Crystal record: Ge2Sn2SSe3 (Pmm2)

Ge2Sn2SSe3 was built from Pb2Sn2SSe3 (Pmm2; itself made from PbSe by substitution) by replacing Pb by Ge.

We optimised the atoms and lattice with plane-wave r2SCAN in our DFT code, keeping the symmetry. For comparison we relaxed it with PBEsol (our DFT code) and the machine-learned potential MACE-MPA-0.

Computing times, on virtual CPUs of a shared AMD EPYC server
Method | k-points | One run
r2SCAN (our DFT code) | 6×4×3 | 52 s on 1 CPU
PBEsol (our DFT code) | 6×4×3 | 31 s on 1 CPU
MS2 (GPAW) | 6×4×3 | not given
MN15-L (VASP) | 6×4×3 | not given
HISS (our DFT code) | 4×3×2 | 1.8 min on 1 CPU
MACE-MPA-0 | n/a | under 1 s on 1 CPU
One run is the wall time to compute the 8-atom cell from scratch, at fixed geometry with those k-points, plus any analysis of its bands, orbitals and charges, which differs between methods. Semilocal runs correct the energies, forces and stresses of HISS (our DFT code) for a coarse k-mesh, and a single run's time leaves them out.

A machine-learned potential finds that this structure, once disturbed, distorts and gains at least 8 meV per atom. The formation energy's elemental references include the S8 molecule.

Method | Formation energy (eV/atom) | Volume per atom (Å³) | Highest TO phonon at Γ (cm⁻¹)
r2SCAN | −0.274 | 24.97 | 227
PBEsol | −0.340 | 23.32 | 195
MACE-MPA-0 | −0.309 | 24.95 | 202

It has no band gap in r2SCAN.

The polar vibrations of monochalcogenides of Ge, Sn or Pb are sensitive to the pseudopotential, the basis and, with a narrow gap or none, the k-mesh. Under one functional, two programs can differ on them by tens of cm⁻¹, and even on whether the cell is stable, so a difference between methods needn't come from the functional. At 0 K, r2SCAN finds it unstable, with imaginary vibration at the zone centre (down to 84i cm⁻¹).

data_Ge2Sn2SSe3
_symmetry_space_group_name_H-M 'Pmm2'
_symmetry_Int_Tables_number 25
_cell_length_a 3.987
_cell_length_b 5.815
_cell_length_c 8.616
_cell_angle_alpha 90
_cell_angle_beta 90
_cell_angle_gamma 90
loop_
_atom_site_label
_atom_site_fract_x
_atom_site_fract_y
_atom_site_fract_z
S1 0.5 0 0.2347
Se1 0 0.5 0.9636
Se2 0.5 0 0.722
Se3 0 0.5 0.4947
Sn1 0 0 0.0267
Sn2 0.5 0.5 0.2706
Ge1 0.5 0.5 0.7627
Ge2 0 0 0.5249

Sn has 2 S at 2.68 to 2.92 and 4 Se at 2.78 to 3.31 Å.